Computed properties of Ag4Mg5Ga (P4/mmm)

Ag4Mg5Ga was modelled from Ag4Zn5Al (P4/mmm) by replacing Zn by Mg, then replacing Al by Ga.

How was it computed?
The geometry is from PBEsol (VASP, 450 eV cutoff) under symmetry constraints. Values from SCAN+rVV10 (VASP) follow a separate relaxation.

Computing times, on virtual CPUs of a shared AMD EPYC server
Method | k-points | One run
PBEsol (VASP) | 9×9×2 | 2.2 min on 1 CPU
r2SCAN (VASP) | 9×9×2 | 3.3 min on 2 CPUs
SCAN+rVV10 (VASP) | 9×9×2 | 2.5 min on 4 CPUs
One run is the wall time to compute the 10-atom cell from scratch, at fixed geometry with those k-points, plus any analysis of its bands, orbitals and charges, which differs between methods.

SCAN+rVV10 is the meta-GGA SCAN with nonlocal correlation for dispersion forces. The density of states is a broadened average over interpolated bands, and can be 20% or more from the value at the Fermi level itself.

Where are the atoms?
The crystal is tetragonal (P4/mmm). Its primitive cell in extended XYZ format, in Å:
10
Lattice="3.2226 0 0 0 3.2226 0 0 0 17.2625" pbc="T T T"
Ga 0 0 8.631
Mg 1.611 1.611 0
Mg 1.611 1.611 3.383
Mg 1.611 1.611 13.879
Mg 1.611 1.611 6.771
Mg 1.611 1.611 10.491
Ag 0 0 1.697
Ag 0 0 15.566
Ag 0 0 5.077
Ag 0 0 12.186

What does the calculation predict?
Property | Method and value
Formation energy (eV/atom) | PBEsol gives −0.216, SCAN+rVV10 gives −0.260
Volume per atom (Å³) | PBEsol gives 17.93, SCAN+rVV10 gives 17.46
Density of states at E_F (states/eV per atom) | PBEsol gives 0.31, SCAN+rVV10 gives 0.27

It has no band gap in PBEsol. The machine-learned potential PET-MAD-S 1.6 has no result, as it relaxes the parent to another structure.